Relaxed structures: Mg3CdZn2O6

In Mg3CdZn2O6, one O atom in 18 (site 4 of 6) was replaced by N or F. All runs used one cell of 36 atoms, in which the atoms and the lattice relaxed.

N substituting for O (site 4 of 6) in Mg3CdZn2O6 (P3m1), 1 in 18, spin-polarized, relaxed in PBE (VASP):
{"group": "P31m", "cell": {"a": 5.778, "c": 16.132}, "sites": [["Cd", "1a", 0, 0, 0.3412], ["Cd", "2b", "1/3", "2/3", 0.3376], ["Mg", "1a", 0, 0, 0.6711], ["Mg", "2b", "1/3", "2/3", 0.6722], ["Mg", "3c", 0, 0.3331, 0.152], ["Mg", "3c", 0, 0.3331, 0.8311], ["N", "1a", 0, 0, 0.4756], ["O", "1a", 0, 0, 0.1175], ["O", "1a", 0, 0, 0.795], ["O", "2b", "1/3", "2/3", 0.1176], ["O", "2b", "1/3", "2/3", 0.4775], ["O", "2b", "1/3", "2/3", 0.7957], ["O", "3c", 0, 0.332, 0.2751], ["O", "3c", 0, 0.3332, 0.9552], ["O", "3c", 0, 0.3353, 0.6391], ["Zn", "1a", 0, 0, 0.9937], ["Zn", "2b", "1/3", "2/3", 0.9937], ["Zn", "3c", 0, 0.3245, 0.514]]}

F substituting for O (site 4 of 6) in Mg3CdZn2O6 (P3m1), 1 in 18, relaxed in PBE (VASP):
{"group": "P31m", "cell": {"a": 5.801, "c": 16.34}, "sites": [["Cd", "1a", 0, 0, 0.3243], ["Cd", "2b", "1/3", "2/3", 0.3351], ["F", "1a", 0, 0, 0.4868], ["Mg", "1a", 0, 0, 0.6734], ["Mg", "2b", "1/3", "2/3", 0.6761], ["Mg", "3c", 0, 0.3322, 0.8334], ["Mg", "3c", 0, 0.3355, 0.1498], ["O", "1a", 0, 0, 0.1168], ["O", "1a", 0, 0, 0.795], ["O", "2b", "1/3", "2/3", 0.1149], ["O", "2b", "1/3", "2/3", 0.4769], ["O", "2b", "1/3", "2/3", 0.7968], ["O", "3c", 0, 0.3323, 0.9548], ["O", "3c", 0, 0.3346, 0.6402], ["O", "3c", 0, 0.3402, 0.2713], ["Zn", "1a", 0, 0, 0.9947], ["Zn", "2b", "1/3", "2/3", 0.9933], ["Zn", "3c", 0, 0.3638, 0.5188]]}
